Relaxed structures: HfGeSe

Films of HfGeSe with (100) faces were cut to different thicknesses. Each has the bulk's composition, and bare surfaces. The in-plane lattice was held at the bulk's, and all atoms relaxed.

The (100) surface of HfGeSe (P4/nmm), 3.7 Å film, relaxed in r2SCAN:
6
Lattice="3.7074 0 0 0 8.2183 0 0 0 14.8417" pbc="T T F"
Se 1.854 4.519 5.821
Ge 0 0.513 6.771
Hf 0 5.724 7.321
Hf 1.854 2.494 7.521
Ge 1.854 7.705 8.071
Se 0 3.699 9.021

The (100) surface of HfGeSe (P4/nmm), 3.7 Å film, relaxed in PBEsol:
6
Lattice="3.6749 0 0 0 8.1385 0 0 0 14.8417" pbc="T T F"
Se 1.837 4.489 5.792
Ge 0 0.528 6.796
Hf 0 5.614 7.318
Hf 1.837 2.524 7.524
Ge 1.837 7.611 8.045
Se 0 3.649 9.049

The (100) surface of HfGeSe (P4/nmm), 7.4 Å film, relaxed in r2SCAN:
12
Lattice="3.7074 0 0 0 8.2183 0 0 0 18.525" pbc="T T F"
Se 1.854 4.934 6.236
Ge 0 0.22 6.4
Hf 1.854 2.301 6.919
Hf 0 5.951 8
Ge 1.854 8.167 8.193
Se 0 3.095 8.599
Se 1.854 5.123 9.926
Ge 0 0.052 10.332
Hf 1.854 2.267 10.525
Hf 0 5.917 11.606
Ge 1.854 7.998 12.125
Se 0 3.285 12.289

The (100) surface of HfGeSe (P4/nmm), 7.4 Å film, relaxed in PBEsol:
12
Lattice="3.6749 0 0 0 8.1385 0 0 0 18.525" pbc="T T F"
Se 1.837 4.912 6.268
Ge 0 0.202 6.424
Hf 1.837 2.298 6.905
Hf 0 5.89 8.048
Ge 1.837 8.099 8.236
Se 0 3.083 8.591
Se 1.837 5.056 9.934
Ge 0 0.039 10.289
Hf 1.837 2.249 10.477
Hf 0 5.84 11.62
Ge 1.837 7.936 12.101
Se 0 3.226 12.258

The (100) surface of HfGeSe (P4/nmm), 11.1 Å film, relaxed in r2SCAN:
18
Lattice="3.7074 0 0 0 8.2183 0 0 0 22.2084" pbc="T T F"
Se 1.854 5.022 6.338
Ge 0 0.236 6.357
Hf 1.854 2.331 6.835
Hf 0 6.016 8.129
Ge 1.854 0 8.168
Se 0 3.18 8.514
Se 1.854 5.136 10.118
Ge 0 0.002 10.172
Hf 1.854 2.162 10.271
Hf 0 6.056 11.938
Ge 1.854 8.217 12.037
Se 0 3.082 12.09
Se 1.854 5.038 13.694
Ge 0 0 14.04
Hf 1.854 2.202 14.08
Hf 0 5.887 15.373
Se 0 3.197 15.87
Ge 1.854 7.983 15.851

The (100) surface of HfGeSe (P4/nmm), 11.1 Å film, relaxed in PBEsol:
18
Lattice="3.6749 0 0 0 8.1385 0 0 0 22.2084" pbc="T T F"
Ge 0 0.215 6.396
Se 1.837 4.991 6.39
Hf 1.837 2.314 6.84
Ge 1.837 0.004 8.214
Hf 0 5.954 8.183
Se 0 3.166 8.523
Se 1.837 5.065 10.132
Ge 0 0.002 10.171
Hf 1.837 2.156 10.265
Hf 0 5.982 11.943
Ge 1.837 8.137 12.038
Se 0 3.074 12.076
Se 1.837 4.973 13.685
Hf 1.837 2.185 14.025
Ge 0 8.135 13.994
Hf 0 5.825 15.368
Se 0 3.148 15.819
Ge 1.837 7.924 15.813

The (100) surface of HfGeSe (P4/nmm), 14.7 Å film, relaxed in r2SCAN:
24
Lattice="3.7074 0 0 0 8.2183 0 0 0 25.8918" pbc="T T F"
Ge 0 0.275 6.322
Se 1.854 5.049 6.349
Hf 1.854 2.348 6.819
Ge 1.854 0.01 8.129
Hf 0 6.035 8.132
Se 0 3.209 8.504
Ge 0 8.208 10.132
Hf 1.854 2.172 10.233
Se 1.854 5.152 10.156
Hf 0 6.075 12.003
Ge 1.854 8.212 11.973
Se 0 3.125 12.057
Se 1.854 5.094 13.835
Ge 0 0.007 13.918
Hf 1.854 2.143 13.888
Se 0 3.066 15.736
Hf 0 6.046 15.658
Ge 1.854 0.011 15.759
Se 1.854 5.01 17.388
Hf 1.854 2.183 17.76
Ge 0 8.209 17.763
Hf 0 5.87 19.073
Se 0 3.169 19.543
Ge 1.854 7.943 19.57

The (100) surface of HfGeSe (P4/nmm), 14.7 Å film, relaxed in PBEsol:
24
Lattice="3.6749 0 0 0 8.1385 0 0 0 25.8918" pbc="T T F"
Ge 0 0.245 6.378
Se 1.837 5.012 6.414
Hf 1.837 2.325 6.848
Ge 1.837 0.009 8.198
Hf 0 5.966 8.199
Se 0 3.188 8.533
Se 1.837 5.08 10.181
Ge 0 8.129 10.152
Hf 1.837 2.162 10.254
Hf 0 6.002 12.016
Ge 1.837 8.13 11.993
Se 0 3.114 12.063
Se 1.837 5.024 13.829
Ge 0 0.009 13.898
Hf 1.837 2.137 13.876
Hf 0 5.976 15.638
Ge 1.837 0.009 15.74
Se 0 3.059 15.711
Se 1.837 4.95 17.359
Hf 1.837 2.172 17.693
Ge 0 8.129 17.694
Hf 0 5.813 19.044
Se 0 3.126 19.478
Ge 1.837 7.894 19.513
